Relaxed structures: Y3Ir2RhZn3

The amount of Pd in Y3Ir2RhZn3 was varied, by putting it in place of one Ir atom in cells of 54, 27 and 18 atoms. In each cell the atoms and the lattice relaxed.

Y3Ir2RhZn3 (P-62m), relaxed in PBEsol (VASP):
{"group": "P-62m", "cell": {"a": 7.037, "c": 3.854}, "sites": [["Ir", "2d", "1/3", "2/3", 0.5], ["Rh", "1a", 0, 0, 0], ["Y", "3f", 0, 0.593, 0], ["Zn", "3g", 0, 0.2476, 0.5]]}

Y3Ir2RhZn3 (P-62m), relaxed in optPBE-vdW (VASP):
{"group": "P-62m", "cell": {"a": 7.187, "c": 3.894}, "sites": [["Ir", "2d", "1/3", "2/3", 0.5], ["Rh", "1a", 0, 0, 0], ["Y", "3f", 0, 0.5943, 0], ["Zn", "3g", 0, 0.2496, 0.5]]}

Pd substituting for Ir in Y3Ir2RhZn3 (P-62m), 8.33% Pd, relaxed in r2SCAN (VASP):
{"group": "R3", "cell": {"a": 12.257, "c": 23.524}, "sites": [["Ir", "3a", 0, 0, 0.084], ["Ir", "3a", 0, 0, 0.4159], ["Ir", "3a", 0, 0, 0.5828], ["Ir", "3a", 0, 0, 0.7501], ["Ir", "3a", 0, 0, 0.917], ["Ir", "9b", 0.0003, 0.6679, 0.75], ["Ir", "9b", 0.0004, 0.667, 0.25], ["Pd", "3a", 0, 0, 0.2503], ["Rh", "9b", 0.0009, 0.3342, 0.9995], ["Rh", "9b", 0.0012, 0.3345, 0.8339], ["Y", "9b", 0.1953, 0.729, 0.0015], ["Y", "9b", 0.1955, 0.729, 0.8321], ["Y", "9b", 0.1967, 0.1359, 0.6667], ["Y", "9b", 0.1969, 0.7277, 0.1663], ["Y", "9b", 0.1971, 0.135, 0.8336], ["Y", "9b", 0.1976, 0.1353, 0], ["Zn", "9b", 0.0786, 0.4965, 0.9168], ["Zn", "9b", 0.0804, 0.2515, 0.7497], ["Zn", "9b", 0.0807, 0.4952, 0.0834], ["Zn", "9b", 0.0812, 0.2515, 0.0834], ["Zn", "9b", 0.0815, 0.2515, 0.5832], ["Zn", "9b", 0.0816, 0.4971, 0.5833]]}

Pd substituting for Ir in Y3Ir2RhZn3 (P-62m), 8.33% Pd, relaxed in PBEsol (VASP):
{"group": "R3", "cell": {"a": 12.149, "c": 23.313}, "sites": [["Ir", "3a", 0, 0, 0.084], ["Ir", "3a", 0, 0, 0.416], ["Ir", "3a", 0, 0, 0.5828], ["Ir", "3a", 0, 0, 0.75], ["Ir", "3a", 0, 0, 0.917], ["Ir", "9b", 0.0002, 0.6679, 0.75], ["Ir", "9b", 0.0004, 0.6667, 0.25], ["Pd", "3a", 0, 0, 0.2502], ["Rh", "9b", 0.001, 0.3341, 0.9996], ["Rh", "9b", 0.0011, 0.3343, 0.8339], ["Y", "9b", 0.1953, 0.7288, 0.0014], ["Y", "9b", 0.1956, 0.7291, 0.8321], ["Y", "9b", 0.1968, 0.1359, 0.6666], ["Y", "9b", 0.1969, 0.7277, 0.1663], ["Y", "9b", 0.1971, 0.1351, 0.8335], ["Y", "9b", 0.1976, 0.1353, 0.0001], ["Zn", "9b", 0.0794, 0.497, 0.9167], ["Zn", "9b", 0.0804, 0.2511, 0.7497], ["Zn", "9b", 0.081, 0.4956, 0.0834], ["Zn", "9b", 0.0816, 0.2512, 0.0835], ["Zn", "9b", 0.0816, 0.2512, 0.5832], ["Zn", "9b", 0.082, 0.498, 0.5834]]}

Pd substituting for Ir in Y3Ir2RhZn3 (P-62m), 8.33% Pd, relaxed in optPBE-vdW (VASP):
{"group": "R3", "cell": {"a": 12.439, "c": 23.44}, "sites": [["Ir", "3a", 0, 0, 0.0824], ["Ir", "3a", 0, 0, 0.2494], ["Ir", "3a", 0, 0, 0.4166], ["Ir", "3a", 0, 0, 0.5836], ["Ir", "3a", 0, 0, 0.7508], ["Ir", "9b", 0.0002, 0.6678, 0.4166], ["Ir", "9b", 0.0004, 0.667, 0.9166], ["Pd", "3a", 0, 0, 0.9168], ["Rh", "9b", 0.001, 0.334, 0.6665], ["Rh", "9b", 0.001, 0.3341, 0.5004], ["Y", "9b", 0.1957, 0.7302, 0.6681], ["Y", "9b", 0.196, 0.7304, 0.4987], ["Y", "9b", 0.1975, 0.1353, 0.3332], ["Y", "9b", 0.1976, 0.7289, 0.8329], ["Y", "9b", 0.1977, 0.1345, 0.5002], ["Y", "9b", 0.1982, 0.1348, 0.6667], ["Zn", "9b", 0.0803, 0.4985, 0.5834], ["Zn", "9b", 0.0815, 0.2499, 0.4164], ["Zn", "9b", 0.0821, 0.4978, 0.7501], ["Zn", "9b", 0.0826, 0.25, 0.7502], ["Zn", "9b", 0.0827, 0.2504, 0.2499], ["Zn", "9b", 0.0829, 0.4997, 0.2501]]}

Pd substituting for Ir in Y3Ir2RhZn3 (P-62m), 16.7% Pd, relaxed in r2SCAN (VASP):
{"group": "R3", "cell": {"a": 12.327, "c": 11.662}, "sites": [["Ir", "3a", 0, 0, 0.1673], ["Ir", "3a", 0, 0, 0.8326], ["Ir", "9b", 0.0014, 0.6673, 0.1668], ["Pd", "3a", 0, 0, 0.5003], ["Rh", "9b", 0.0009, 0.3337, 0.3333], ["Y", "9b", 0.0621, 0.8643, 0.9994], ["Y", "9b", 0.0622, 0.8624, 0.3308], ["Y", "9b", 0.0629, 0.8628, 0.6698], ["Zn", "9b", 0.1626, 0.4126, 0.1662], ["Zn", "9b", 0.1642, 0.415, 0.5002], ["Zn", "9b", 0.1646, 0.4162, 0.8335]]}

Pd substituting for Ir in Y3Ir2RhZn3 (P-62m), 16.7% Pd, relaxed in PBEsol (VASP):
{"group": "R3", "cell": {"a": 12.226, "c": 11.538}, "sites": [["Ir", "3a", 0, 0, 0.4993], ["Ir", "3a", 0, 0, 0.8341], ["Ir", "9b", 0.001, 0.6671, 0.8334], ["Pd", "3a", 0, 0, 0.1668], ["Rh", "9b", 0.0009, 0.3337, 0.9999], ["Y", "9b", 0.0622, 0.8644, 0.6662], ["Y", "9b", 0.0626, 0.8625, 0.9977], ["Y", "9b", 0.0631, 0.8629, 0.3361], ["Zn", "9b", 0.164, 0.4139, 0.8328], ["Zn", "9b", 0.1649, 0.4155, 0.1668], ["Zn", "9b", 0.1653, 0.4165, 0.5002]]}

Pd substituting for Ir in Y3Ir2RhZn3 (P-62m), 16.7% Pd, relaxed in optPBE-vdW (VASP):
{"group": "R3", "cell": {"a": 12.488, "c": 11.657}, "sites": [["Ir", "3a", 0, 0, 0.1674], ["Ir", "3a", 0, 0, 0.8326], ["Ir", "9b", 0.0013, 0.6672, 0.1668], ["Pd", "3a", 0, 0, 0.5002], ["Rh", "9b", 0.0009, 0.3337, 0.3333], ["Y", "9b", 0.0632, 0.8649, 0.9995], ["Y", "9b", 0.0635, 0.8628, 0.3307], ["Y", "9b", 0.0641, 0.8632, 0.6698], ["Zn", "9b", 0.1653, 0.4146, 0.1661], ["Zn", "9b", 0.1661, 0.416, 0.5002], ["Zn", "9b", 0.1666, 0.4172, 0.8335]]}

Pd substituting for Ir in Y3Ir2RhZn3 (P-62m), 25% Pd, relaxed in r2SCAN (VASP):
{"group": "P-6", "cell": {"a": 7.121, "c": 7.785}, "sites": [["Ir", "1c", "1/3", "2/3", 0], ["Ir", "1d", "1/3", "2/3", 0.5], ["Ir", "1f", "2/3", "1/3", 0.5], ["Pd", "1e", "2/3", "1/3", 0], ["Rh", "2g", 0, 0, 0.2403], ["Y", "6l", 0.0042, 0.5967, 0.2548], ["Zn", "3j", 0.0058, 0.2544, 0], ["Zn", "3k", 0.2406, 0.0017, 0.5]]}

Pd substituting for Ir in Y3Ir2RhZn3 (P-62m), 25% Pd, relaxed in PBEsol (VASP):
{"group": "P-6", "cell": {"a": 7.07, "c": 7.686}, "sites": [["Ir", "1c", "1/3", "2/3", 0], ["Ir", "1d", "1/3", "2/3", 0.5], ["Ir", "1f", "2/3", "1/3", 0.5], ["Pd", "1e", "2/3", "1/3", 0], ["Rh", "2g", 0, 0, 0.2476], ["Y", "6l", 0.0042, 0.5966, 0.2536], ["Zn", "3j", 0.0043, 0.2505, 0], ["Zn", "3k", 0.2473, 0.0021, 0.5]]}

Pd substituting for Ir in Y3Ir2RhZn3 (P-62m), 25% Pd, relaxed in optPBE-vdW (VASP):
{"group": "P-6", "cell": {"a": 7.227, "c": 7.756}, "sites": [["Ir", "1c", "1/3", "2/3", 0], ["Ir", "1d", "1/3", "2/3", 0.5], ["Ir", "1f", "2/3", "1/3", 0.5], ["Pd", "1e", "2/3", "1/3", 0], ["Rh", "2g", 0, 0, 0.2485], ["Y", "6l", 0.0047, 0.5985, 0.2539], ["Zn", "3j", 0.0043, 0.2521, 0], ["Zn", "3k", 0.2502, 0.0022, 0.5]]}
